Relaxed structures: Bi2Sb4Se4Te5

One point defect at a time was put into Bi2Sb4Se4Te5: Sb vacancy (site 2 of 4); Se-on-Sb antisite (site 2 of 4); Te vacancy (site 2 of 5). The perfect cell has 30 atoms. Its lattice was held, and the atoms relaxed.

Bi2Sb4Se4Te5 (P1), relaxed in r2SCAN+D3(BJ):
30
Lattice="0 -8.4223 0 10.1704 -2.1056 0.0166 1.258 2.1056 10.8566" pbc="T T T"
Te 3.731 -6.318 0.887
Te 3.731 -2.107 0.887
Bi 8.327 -8.422 1.526
Bi 8.327 -4.211 1.526
Sb 2.173 -4.212 2.264
Sb 2.173 -0.001 2.264
Se 6.931 -6.316 2.863
Se 6.931 -2.105 2.863
Se 10.544 -8.423 3.652
Se 10.544 -4.211 3.652
Te 4.273 -4.212 4.443
Te 4.273 -0.001 4.443
Bi 8.83 -6.316 5.013
Bi 8.83 -2.105 5.013
Sb 2.72 -6.317 5.837
Sb 2.72 -2.106 5.837
Se 7.429 -8.422 6.454
Se 7.429 -4.211 6.454
Te 0.851 -4.211 7.254
Te 0.851 0 7.254
Se 4.409 -6.316 7.969
Se 4.409 -2.105 7.969
Sb 9.089 -8.421 8.595
Sb 9.089 -4.21 8.595
Sb 3.085 -4.212 9.36
Sb 3.085 -0.001 9.36
Te 7.564 -6.316 10.036
Te 7.564 -2.105 10.036
Te 1.301 -6.316 10.816
Te 1.301 -2.105 10.816

Bi2Sb4Se4Te5 (P1), relaxed in rVV10:
30
Lattice="0 -8.6267 0 10.0729 -2.1567 0.0576 1.2893 2.1567 11.1204" pbc="T T T"
Te 3.777 -6.471 0.913
Te 3.777 -2.158 0.913
Bi 8.222 -8.626 1.61
Bi 8.222 -4.313 1.61
Sb 2.2 -4.313 2.324
Sb 2.2 0 2.324
Se 6.79 -6.469 2.969
Se 6.79 -2.156 2.969
Se 10.45 -8.627 3.795
Se 10.45 -4.313 3.795
Te 4.343 -4.315 4.547
Te 4.343 -0.002 4.547
Bi 8.7 -6.469 5.185
Bi 8.7 -2.156 5.185
Sb 2.768 -6.471 5.975
Sb 2.768 -2.158 5.975
Se 7.267 -8.625 6.644
Se 7.267 -4.312 6.644
Te 0.87 -4.314 7.427
Te 0.87 -0.001 7.427
Se 4.514 -6.471 8.162
Se 4.514 -2.157 8.162
Sb 8.978 -4.312 8.84
Sb 8.978 0.001 8.84
Sb 3.167 -4.315 9.577
Sb 3.167 -0.002 9.577
Te 7.448 -6.468 10.325
Te 7.448 -2.155 10.325
Te 1.33 -6.47 11.075
Te 1.33 -2.156 11.075

A neutral Sb vacancy (site 2 of 4) in Bi2Sb4Se4Te5 (P1), 30-atom cell, relaxed in r2SCAN+D3(BJ):
29
Lattice="0 -8.4223 0 10.1704 -2.1056 0.0166 1.258 2.1056 10.8566" pbc="T T T"
Te 0.01 -0.039 0.008
Te 3.731 -6.323 0.803
Te 3.616 -2.103 0.821
Bi 8.473 -8.437 1.485
Bi 8.328 -4.195 1.572
Sb 2.12 -4.157 2.147
Sb 2.121 -0.058 2.126
Se 6.864 -6.327 2.903
Se 6.94 -2.113 3.003
Se 10.532 -4.241 3.614
Se 10.469 -8.396 3.652
Te 4.202 -4.211 4.37
Te 4.286 0.025 4.542
Bi 8.766 -6.338 4.957
Bi 8.9 -2.108 5.075
Sb 2.814 -6.313 5.96
Sb 2.827 -2.082 5.966
Se 7.407 -8.463 6.478
Se 7.408 -4.189 6.465
Te 10.997 -6.307 7.252
Te 0.956 0.005 7.379
Se 4.434 -6.221 7.974
Se 4.444 -2.176 7.985
Sb 9.032 -4.216 8.577
Sb 9.057 -0.018 8.572
Sb 3.23 -4.194 9.21
Te 7.546 -6.344 10.001
Te 7.529 -2.094 10.012
Te 11.393 -4.177 10.858

A neutral Sb vacancy (site 2 of 4) in Bi2Sb4Se4Te5 (P1), 30-atom cell, relaxed in rVV10:
29
Lattice="0 -8.6267 0 10.0729 -2.1567 0.0576 1.2893 2.1567 11.1204" pbc="T T T"
Te 0.014 -0.054 0.014
Te 10.043 -6.454 0.059
Te 3.553 -2.158 0.697
Te 3.791 -6.477 0.841
Bi 8.367 -8.65 1.559
Bi 8.227 -4.304 1.654
Sb 2.174 -4.264 2.217
Sb 2.162 -0.06 2.206
Se 6.717 -6.496 3.014
Se 6.739 -2.188 3.075
Se 10.391 -8.614 3.796
Se 10.441 -4.326 3.786
Te 4.344 -4.273 4.468
Te 4.38 0.015 4.612
Bi 8.658 -6.494 5.143
Bi 8.764 -2.163 5.24
Sb 2.904 -6.458 6.086
Sb 2.912 -2.131 6.106
Se 7.244 -8.651 6.68
Se 7.253 -4.301 6.65
Te 10.919 -6.459 7.48
Te 0.952 0.022 7.529
Se 4.546 -6.381 8.17
Se 4.543 -2.203 8.205
Sb 8.908 -4.314 8.825
Sb 8.945 -0.015 8.817
Sb 3.318 -4.294 9.43
Te 7.426 -6.495 10.325
Te 7.412 -2.134 10.341

A neutral Se-on-Sb antisite (site 2 of 4) in Bi2Sb4Se4Te5 (P1), 30-atom cell, spin-polarized, relaxed in r2SCAN+D3(BJ):
30
Lattice="0 -8.4223 0 10.1704 -2.1056 0.0166 1.258 2.1056 10.8566" pbc="T T T"
Te 10.068 -6.305 0.028
Te 3.679 -6.403 0.837
Te 3.792 -2.236 0.796
Bi 8.405 -8.457 1.445
Bi 8.17 -4.203 1.528
Sb 2.191 -4.282 2.195
Sb 1.976 0.05 2.224
Se 6.869 -6.385 2.896
Se 6.897 -2.125 2.95
Se 0.442 -6.409 3.565
Se 0.468 -2.126 3.752
Te 4.203 -4.157 4.307
Te 4.195 0.011 4.491
Bi 8.696 -6.298 5.017
Bi 8.86 -2.116 5.077
Sb 2.473 -1.994 5.749
Sb 2.813 -6.205 5.86
Se 7.45 -4.22 6.427
Se 7.384 -8.442 6.482
Te 10.945 -6.334 7.269
Te 0.912 0.032 7.336
Se 4.532 -5.717 7.786
Se 4.43 -2.185 8.2
Sb 9.027 -8.386 8.6
Sb 9.229 -4.201 8.632
Sb 2.986 -4.226 9.37
Se 3.812 -0.23 9.369
Te 7.555 -6.303 10.019
Te 7.54 -2.14 10.033
Te 11.425 -0.133 10.857

A neutral Se-on-Sb antisite (site 2 of 4) in Bi2Sb4Se4Te5 (P1), 30-atom cell, spin-polarized, relaxed in rVV10:
30
Lattice="0 -8.6267 0 10.0729 -2.1567 0.0576 1.2893 2.1567 11.1204" pbc="T T T"
Te 9.983 -6.512 0.078
Te 3.773 -2.236 0.808
Te 3.752 -6.529 0.876
Bi 8.286 -8.664 1.548
Bi 8.109 -4.322 1.599
Sb 2.197 -4.386 2.291
Sb 2.063 0.026 2.267
Se 6.758 -6.531 2.987
Se 6.747 -2.206 3.029
Se 0.428 -6.521 3.684
Se 0.46 -2.161 3.824
Te 4.295 -4.248 4.45
Te 4.289 0.012 4.564
Bi 8.619 -6.464 5.182
Bi 8.735 -2.168 5.239
Sb 2.573 -2.047 5.898
Sb 2.87 -6.376 5.994
Se 7.299 -4.299 6.627
Se 7.238 -8.629 6.664
Te 10.893 -6.482 7.479
Te 0.933 0.035 7.498
Se 4.628 -6.028 8.033
Se 4.481 -2.112 8.357
Sb 8.93 -8.581 8.838
Sb 9.108 -4.296 8.865
Sb 3.108 -4.364 9.58
Se 3.59 -0.243 9.635
Te 7.446 -6.453 10.311
Te 7.446 -2.179 10.323
Te 1.322 2.033 11.082

A neutral Te vacancy (site 2 of 5) in Bi2Sb4Se4Te5 (P1), 30-atom cell, relaxed in r2SCAN+D3(BJ):
29
Lattice="0 -8.4223 0 10.1704 -2.1056 0.0166 1.258 2.1056 10.8566" pbc="T T T"
Te 3.692 -2.08 0.821
Te 3.739 -6.279 0.859
Bi 8.251 -8.388 1.525
Bi 8.282 -4.245 1.49
Sb 1.96 -8.348 1.578
Sb 1.985 -4.14 2.302
Se 6.952 -6.296 2.759
Se 6.881 -2.093 2.913
Se 10.521 -4.246 3.639
Se 10.574 -8.35 3.67
Te 4.27 -4.192 4.431
Te 4.311 0.073 4.462
Bi 9.037 -6.301 5.092
Bi 8.799 -2.111 5.07
Sb 2.746 -6.33 5.777
Sb 2.852 -1.998 5.818
Se 7.433 -4.179 6.462
Se 7.566 -8.433 6.669
Te 0.842 0.002 7.236
Te 0.849 -4.161 7.312
Se 4.442 -6.356 8.047
Se 4.392 -2.026 7.993
Sb 9.081 -4.188 8.598
Sb 9.213 -8.396 8.698
Sb 3.189 -0.108 9.272
Sb 3.048 -4.74 9.712
Te 7.54 -6.303 10.023
Te 7.517 -2.088 10.056
Te 11.425 -4.246 10.86

A neutral Te vacancy (site 2 of 5) in Bi2Sb4Se4Te5 (P1), 30-atom cell, relaxed in rVV10:
29
Lattice="0 -8.6267 0 10.0729 -2.1567 0.0576 1.2893 2.1567 11.1204" pbc="T T T"
Te 3.744 -6.455 0.851
Te 3.79 -2.148 0.872
Bi 8.256 -8.596 1.568
Bi 8.243 -4.328 1.596
Sb 2.154 -8.577 2.105
Sb 2.155 -4.271 2.318
Se 6.843 -6.454 2.879
Se 6.804 -2.174 2.944
Se 10.49 -8.608 3.802
Se 10.433 -4.304 3.769
Te 4.35 -4.303 4.544
Te 4.27 0.038 4.458
Bi 8.719 -2.169 5.177
Bi 8.826 -6.451 5.252
Sb 2.754 -6.437 5.958
Sb 2.844 -2.101 6.032
Se 7.288 -4.31 6.636
Se 7.302 -8.609 6.706
Te 0.89 -4.282 7.467
Te 10.932 -2.142 7.476
Se 4.482 -6.451 8.242
Se 4.497 -2.033 8.177
Sb 8.966 -8.602 8.842
Sb 8.99 -4.281 8.843
Sb 3.273 -0.02 9.505
Sb 2.886 -4.848 9.993
Te 7.451 -6.45 10.328
Te 7.439 -2.141 10.317
Te 1.327 -2.206 11.063
